CaMnGe2O7 (Ama2)

The starting structure is that of SrVSi2O7 (Ama2), with V replaced by Mn, Sr replaced by Ca, and Si replaced by Ge.

Method
VASP relaxed the atoms and the lattice in PBE+U, with PBE PAW potentials (O, Ca_pv, Mn_pv, Ge_d), a 520 eV cutoff, Gaussian smearing of 0.05 eV, U = 3.9 eV on Mn d and 3×5×5 k-points along the computed cell's own vectors. r2SCAN was run once at that geometry, with no U, from the same starting spins. The spins are collinear and spin–orbit coupling is left out, so no moment has an orbital part. An atom's moment is the part within a sphere round it, so the atoms' moments needn't add up to the cell's. In a test, such moments on V to Ni lay typically 0.2 to 0.4 μB from measured ordered moments. In a test, a search of spin orders like the one below ended with antiparallel spins for three in four known antiferromagnets, and with parallel ones for seven in eight ferromagnets.

Computing times, on virtual CPUs of a shared Intel Xeon server
Method | k-points | Work | Runs | Total CPU time
PBE+U (VASP) | 3×5×5 | 1 cell of 22 atoms, relaxed | 12 | 5.5 h
r2SCAN (VASP) | 3×5×5 | 1 cell of 22 atoms, fixed geometry | 1 | 91 min
A total includes any relaxation, mostly from another method's geometry, and further runs for band edges, spin states, other properties or references, whose cells and meshes can differ.

A machine-learned potential finds that the relaxed structure, once disturbed, distorts and gains about 40 meV per atom or more. The PBE+U formation energy is against the pure elements, each relaxed by the same method but with no U on Mn. It includes the fitted corrections of Wang et al. (2021) that the Materials Project uses: −0.687 eV for each O and −1.668 eV for each Mn. In a test on known compounds, such values lay typically 0.05 eV per atom from measured enthalpies, and over 0.18 in one case of ten. It doesn't show whether the crystal is stable against other compounds.

Results
Net spin moment of the 22-atom cell: PBE+U gives 6.00 μB, r2SCAN gives 6.00 μB
Formation energy: PBE+U gives −2.110 eV/atom
Volume: PBE+U gives 13.94 Å³ per atom

In PBE+U the state given has parallel spins, and a gap at the computed k-points. Its spins started with sizes of 5 μB on Mn. The crystal was first relaxed from a start with parallel spins, and one other pattern of signs was then tried at that geometry. The first state is the one given. The other had antiparallel spins that cancel, and lay within 1 meV per atom of Mn of it, above or below. So small a difference leaves the true order open. The relaxation kept the symmetry of the atoms and their starting spins. Any distortions of under 0.02 Å were then averaged out.

Structure
The crystal is orthorhombic, Ama2 (No. 40), with a = 7.294 Å, b = 15.544 Å, c = 5.408 Å. These and the sites are of the conventional cell, and the computed one has 22 atoms.

Element | Site | Position | Spin moment in PBE+U (μB) | Spin moment in r2SCAN (μB)
O | 8c | 0.0707, 0.3354, 0.2635 | −0.03 | −0.01
O | 8c | 0.5622, 0.1641, 0.2454 | −0.01 | 0.00
O | 4b | 1/4, 0.1493, 0.5366 | 0.00 | 0.01
O | 4b | 3/4, 0.0230, 0.0454 | 0.10 | 0.26
O | 4a | 0, 0, 0.5487 | 0.01 | 0.01
Ca | 4b | 1/4, 0.2237, 0.9806 | 0.01 | 0.01
Mn | 4b | 1/4, 0.3705, 0.4996 | 2.82 | 2.56
Ge | 8c | 0.0205, 0.1093, 0.5056 | 0.01 | 0.02